Crystal record: Sc4AgNi2Hg (R-3m)

Sc4AgNi2Hg was modelled from Sc4RhNi2Zn (R-3m) by replacing Rh by Ag, then replacing Zn by Hg.

We optimised the atoms and lattice with plane-wave r2SCAN, keeping the symmetry. For comparison we relaxed it with the hybrid HSE06, PBEsol and the machine-learned potential PET-OMat-S.

Computing times, on virtual CPUs of a shared AMD EPYC server
Method | k-points | One run
r2SCAN | 9×9×9 | 93 s on 1 CPU
PBEsol | 9×9×9 | 59 s on 1 CPU
r2SCAN+rVV10 | 9×9×9 | 59 s on 1 CPU
HSE06 | 7×7×7 | 69 s on 8 CPUs
HISS | 7×7×7 | 89 s on 8 CPUs
PET-OMat-S | n/a | 1 s on 1 CPU
One run is the wall time to compute the 8-atom cell from scratch, at fixed geometry with those k-points, plus any analysis of its bands, orbitals and charges, which differs between methods.

The properties listed below are for a state with no moment on Ni. HSE06 tends to make a metal's bands too wide and its moments too large, so a GGA is often nearer to measurement. The density of states is a broadened average over interpolated bands, and can be 20% or more from the value at the Fermi level itself.

Trigonal, R-3m (No. 166, hexagonal axes), with a = 4.683 Å, c = 22.998 Å
Sc 6c (0, 0, 0.1230), 6c (0, 0, 0.3733)
Ni 6c (0, 0, 0.2507)
Hg 3b (0, 0, 1/2)
Ag 3a (0, 0, 0)

Property | r2SCAN | HSE06 | PBEsol | PET-OMat-S
Formation energy (eV/atom) | −0.370 | −0.382 | −0.391 | −0.356
Volume per atom (Å³) | 18.20 | 18.37 | 17.74 | 18.51
Bulk modulus (GPa) | 101 | n/a | 104 | 90
Density of states at E_F (states/eV per atom) | 0.67 | 0.52 | 0.74 | n/a
Shear modulus (GPa) | 35 | n/a | 32 | 24
Debye temperature from elasticity (K) | 286 | n/a | 274 | 241
Highest phonon at Γ (cm⁻¹) | n/a | n/a | 235 | 223

It has no band gap in r2SCAN. It has none in HSE06 or HISS either.

At 0 K, PBEsol finds no imaginary vibration at the zone centre.